Relaxed structures: Cd2Zn5S7

In Cd2Zn5S7, every Zn atom was replaced by Mg or Sn. Each began in the structure of Cd2Zn5S7, and the atoms and the lattice relaxed within its symmetry.

Cd2Sn5S7 (R3m), unstable to distortion according to a learned potential, relaxed in PBEsol (VASP):
{"group": "R3m", "cell": {"a": 3.95, "c": 91.258}, "sites": [["Cd", "3a", 0, 0, 0.3592], ["Cd", "3a", 0, 0, 0.5002], ["S", "3a", 0, 0, 0.1061], ["S", "3a", 0, 0, 0.2474], ["S", "3a", 0, 0, 0.3886], ["S", "3a", 0, 0, 0.5297], ["S", "3a", 0, 0, 0.683], ["S", "3a", 0, 0, 0.824], ["S", "3a", 0, 0, 0.965], ["Sn", "3a", 0, 0, 0.0706], ["Sn", "3a", 0, 0, 0.2116], ["Sn", "3a", 0, 0, 0.647], ["Sn", "3a", 0, 0, 0.7881], ["Sn", "3a", 0, 0, 0.9294]]}

Cd2Sn5S7 (R3m), held on the lattice of Cd2Zn5S7, relaxed in r2SCAN (VASP):
{"group": "R3m", "cell": {"a": 3.893, "c": 67.602}, "sites": [["Cd", "3a", 0, 0, 0.5156], ["Cd", "3a", 0, 0, 0.653], ["S", "3a", 0, 0, 0.033], ["S", "3a", 0, 0, 0.1644], ["S", "3a", 0, 0, 0.3016], ["S", "3a", 0, 0, 0.4723], ["S", "3a", 0, 0, 0.6097], ["S", "3a", 0, 0, 0.7575], ["S", "3a", 0, 0, 0.8967], ["Sn", "3a", 0, 0, 0.069], ["Sn", "3a", 0, 0, 0.2083], ["Sn", "3a", 0, 0, 0.3461], ["Sn", "3a", 0, 0, 0.792], ["Sn", "3a", 0, 0, 0.9308]]}

Cd2Sn5S7 (R3m), held on the lattice of Cd2Zn5S7, relaxed in PBEsol (VASP):
{"group": "R3m", "cell": {"a": 3.87, "c": 67.127}, "sites": [["Cd", "3a", 0, 0, 0.5156], ["Cd", "3a", 0, 0, 0.6531], ["S", "3a", 0, 0, 0.0329], ["S", "3a", 0, 0, 0.1639], ["S", "3a", 0, 0, 0.3012], ["S", "3a", 0, 0, 0.4732], ["S", "3a", 0, 0, 0.6107], ["S", "3a", 0, 0, 0.757], ["S", "3a", 0, 0, 0.8963], ["Sn", "3a", 0, 0, 0.0691], ["Sn", "3a", 0, 0, 0.2082], ["Sn", "3a", 0, 0, 0.346], ["Sn", "3a", 0, 0, 0.792], ["Sn", "3a", 0, 0, 0.9308]]}
